Relaxed structures: Ti5Al2C3

A uniaxial stress strained Ti5Al2C3 along [11-20]. Positive strain is tensile. The atoms and the rest of the lattice relaxed, so that the only stress is the imposed one.

Ti5Al2C3 (R-3m), relaxed in r2SCAN:
{"group": "R-3m", "cell": {"a": 3.064, "c": 48.522}, "sites": [["Al", "6c", 0, 0, 0.0961], ["C", "3b", 0, 0, 0.5], ["C", "6c", 0, 0, 0.36], ["Ti", "3a", 0, 0, 0], ["Ti", "6c", 0, 0, 0.1903], ["Ti", "6c", 0, 0, 0.2845]]}

Ti5Al2C3 (R-3m), relaxed in HISS:
{"group": "R-3m", "cell": {"a": 3.039, "c": 48.163}, "sites": [["Al", "6c", 0, 0, 0.0961], ["C", "3b", 0, 0, 0.5], ["C", "6c", 0, 0, 0.36], ["Ti", "3a", 0, 0, 0], ["Ti", "6c", 0, 0, 0.1902], ["Ti", "6c", 0, 0, 0.2846]]}

Ti5Al2C3 (R-3m), relaxed in HSE06:
{"group": "R-3m", "cell": {"a": 3.052, "c": 48.282}, "sites": [["Al", "6c", 0, 0, 0.0961], ["C", "3b", 0, 0, 0.5], ["C", "6c", 0, 0, 0.36], ["Ti", "3a", 0, 0, 0], ["Ti", "6c", 0, 0, 0.1902], ["Ti", "6c", 0, 0, 0.2846]]}

Ti5Al2C3 (R-3m), -1% uniaxial strain along [11-20], relaxed in r2SCAN:
{"group": "C2/m", "cell": {"a": 5.316, "b": 3.033, "c": 16.3, "beta": 96.24}, "sites": [["Al", "4i", 0.0939, 0, 0.2884], ["C", "2d", 0, 0.5, 0.5], ["C", "4i", 0.1399, 0.5, 0.92], ["Ti", "2a", 0, 0, 0], ["Ti", "4i", 0.1905, 0, 0.5709], ["Ti", "4i", 0.2151, 0.5, 0.1466]]}

Ti5Al2C3 (R-3m), -1% uniaxial strain along [11-20], relaxed in PBEsol:
{"group": "C2/m", "cell": {"a": 5.284, "b": 3.015, "c": 16.199, "beta": 96.25}, "sites": [["Al", "4i", 0.0937, 0, 0.2883], ["C", "2d", 0, 0.5, 0.5], ["C", "4i", 0.1402, 0.5, 0.9204], ["Ti", "2a", 0, 0, 0], ["Ti", "4i", 0.1906, 0, 0.5707], ["Ti", "4i", 0.2148, 0.5, 0.1462]]}

Ti5Al2C3 (R-3m), -1% uniaxial strain along [11-20], relaxed in HISS:
{"group": "C2/m", "cell": {"a": 5.273, "b": 3.009, "c": 16.177, "beta": 96.23}, "sites": [["Al", "4i", 0.0945, 0, 0.2884], ["C", "2d", 0, 0.5, 0.5], ["C", "4i", 0.1399, 0.5, 0.92], ["Ti", "2a", 0, 0, 0], ["Ti", "4i", 0.1903, 0, 0.5707], ["Ti", "4i", 0.2151, 0.5, 0.1462]]}

Ti5Al2C3 (R-3m), -1% uniaxial strain along [11-20], relaxed in HSE06:
{"group": "C2/m", "cell": {"a": 5.294, "b": 3.021, "c": 16.219, "beta": 96.24}, "sites": [["Al", "4i", 0.0944, 0, 0.2883], ["C", "2d", 0, 0.5, 0.5], ["C", "4i", 0.14, 0.5, 0.92], ["Ti", "2a", 0, 0, 0], ["Ti", "4i", 0.1904, 0, 0.5708], ["Ti", "4i", 0.215, 0.5, 0.1462]]}

Ti5Al2C3 (R-3m), +1% uniaxial strain along [11-20], relaxed in r2SCAN:
{"group": "C2/m", "cell": {"a": 5.297, "b": 3.094, "c": 16.241, "beta": 96.24}, "sites": [["Al", "4i", 0.0983, 0, 0.2884], ["C", "2d", 0, 0.5, 0.5], ["C", "4i", 0.1401, 0.5, 0.9199], ["Ti", "2a", 0, 0, 0], ["Ti", "4i", 0.1901, 0, 0.5707], ["Ti", "4i", 0.2158, 0.5, 0.1464]]}

Ti5Al2C3 (R-3m), +1% uniaxial strain along [11-20], relaxed in PBEsol:
{"group": "C2/m", "cell": {"a": 5.265, "b": 3.076, "c": 16.136, "beta": 96.24}, "sites": [["Al", "4i", 0.0984, 0, 0.2883], ["C", "2d", 0, 0.5, 0.5], ["C", "4i", 0.1401, 0.5, 0.9203], ["Ti", "2a", 0, 0, 0], ["Ti", "4i", 0.1899, 0, 0.5706], ["Ti", "4i", 0.216, 0.5, 0.146]]}

Ti5Al2C3 (R-3m), +1% uniaxial strain along [11-20], relaxed in HISS:
{"group": "C2/m", "cell": {"a": 5.255, "b": 3.07, "c": 16.124, "beta": 96.24}, "sites": [["Al", "4i", 0.0977, 0, 0.2884], ["C", "2d", 0, 0.5, 0.5], ["C", "4i", 0.1401, 0.5, 0.9199], ["Ti", "2a", 0, 0, 0], ["Ti", "4i", 0.1901, 0, 0.5706], ["Ti", "4i", 0.2155, 0.5, 0.146]]}

Ti5Al2C3 (R-3m), +1% uniaxial strain along [11-20], relaxed in HSE06:
{"group": "C2/m", "cell": {"a": 5.277, "b": 3.082, "c": 16.163, "beta": 96.25}, "sites": [["Al", "4i", 0.0978, 0, 0.2883], ["C", "2d", 0, 0.5, 0.5], ["C", "4i", 0.14, 0.5, 0.9199], ["Ti", "2a", 0, 0, 0], ["Ti", "4i", 0.1901, 0, 0.5706], ["Ti", "4i", 0.2156, 0.5, 0.146]]}

Ti5Al2C3 (R-3m), +2% uniaxial strain along [11-20], relaxed in r2SCAN:
{"group": "C2/m", "cell": {"a": 5.288, "b": 3.125, "c": 16.212, "beta": 96.25}, "sites": [["Al", "4i", 0.1004, 0, 0.2884], ["C", "2d", 0, 0.5, 0.5], ["C", "4i", 0.1401, 0.5, 0.9198], ["Ti", "2a", 0, 0, 0], ["Ti", "4i", 0.1899, 0, 0.5707], ["Ti", "4i", 0.2162, 0.5, 0.1463]]}

Ti5Al2C3 (R-3m), +2% uniaxial strain along [11-20], relaxed in PBEsol:
{"group": "C2/m", "cell": {"a": 5.256, "b": 3.106, "c": 16.105, "beta": 96.24}, "sites": [["Al", "4i", 0.1007, 0, 0.2883], ["C", "2d", 0, 0.5, 0.5], ["C", "4i", 0.14, 0.5, 0.9202], ["Ti", "2a", 0, 0, 0], ["Ti", "4i", 0.1895, 0, 0.5705], ["Ti", "4i", 0.2165, 0.5, 0.1459]]}

Ti5Al2C3 (R-3m), +2% uniaxial strain along [11-20], relaxed in HISS:
{"group": "C2/m", "cell": {"a": 5.246, "b": 3.1, "c": 16.098, "beta": 96.25}, "sites": [["Al", "4i", 0.0993, 0, 0.2884], ["C", "2d", 0, 0.5, 0.5], ["C", "4i", 0.1402, 0.5, 0.9198], ["Ti", "2a", 0, 0, 0], ["Ti", "4i", 0.1901, 0, 0.5706], ["Ti", "4i", 0.2157, 0.5, 0.1459]]}

Ti5Al2C3 (R-3m), +2% uniaxial strain along [11-20], relaxed in HSE06:
{"group": "C2/m", "cell": {"a": 5.268, "b": 3.113, "c": 16.137, "beta": 96.26}, "sites": [["Al", "4i", 0.0995, 0, 0.2883], ["C", "2d", 0, 0.5, 0.5], ["C", "4i", 0.1401, 0.5, 0.9199], ["Ti", "2a", 0, 0, 0], ["Ti", "4i", 0.1899, 0, 0.5706], ["Ti", "4i", 0.2159, 0.5, 0.1459]]}

Ti5Al2C3 (R-3m), +2% uniaxial strain along [11-20], other dimensions held, relaxed in r2SCAN:
{"group": "C2/m", "cell": {"a": 5.306, "b": 3.125, "c": 16.27, "beta": 96.24}, "sites": [["Al", "4i", 0.0995, 0, 0.2884], ["C", "2d", 0, 0.5, 0.5], ["C", "4i", 0.1402, 0.5, 0.92], ["Ti", "2a", 0, 0, 0], ["Ti", "4i", 0.1899, 0, 0.5705], ["Ti", "4i", 0.2159, 0.5, 0.146]]}

Ti5Al2C3 (R-3m), +2% uniaxial strain along [11-20], other dimensions held, relaxed in PBEsol:
{"group": "C2/m", "cell": {"a": 5.275, "b": 3.106, "c": 16.167, "beta": 96.24}, "sites": [["Al", "4i", 0.0998, 0, 0.2882], ["C", "2d", 0, 0.5, 0.5], ["C", "4i", 0.1401, 0.5, 0.9203], ["Ti", "2a", 0, 0, 0], ["Ti", "4i", 0.1896, 0, 0.5703], ["Ti", "4i", 0.2161, 0.5, 0.1455]]}

Ti5Al2C3 (R-3m), +2% uniaxial strain along [11-20], other dimensions held, relaxed in HISS:
{"group": "C2/m", "cell": {"a": 5.264, "b": 3.1, "c": 16.151, "beta": 96.24}, "sites": [["Al", "4i", 0.0986, 0, 0.2884], ["C", "2d", 0, 0.5, 0.5], ["C", "4i", 0.1402, 0.5, 0.9199], ["Ti", "2a", 0, 0, 0], ["Ti", "4i", 0.1901, 0, 0.5704], ["Ti", "4i", 0.2154, 0.5, 0.1456]]}

Ti5Al2C3 (R-3m), +2% uniaxial strain along [11-20], other dimensions held, relaxed in HSE06:
{"group": "C2/m", "cell": {"a": 5.285, "b": 3.113, "c": 16.19, "beta": 96.25}, "sites": [["Al", "4i", 0.0989, 0, 0.2883], ["C", "2d", 0, 0.5, 0.5], ["C", "4i", 0.1402, 0.5, 0.92], ["Ti", "2a", 0, 0, 0], ["Ti", "4i", 0.1899, 0, 0.5704], ["Ti", "4i", 0.2155, 0.5, 0.1456]]}
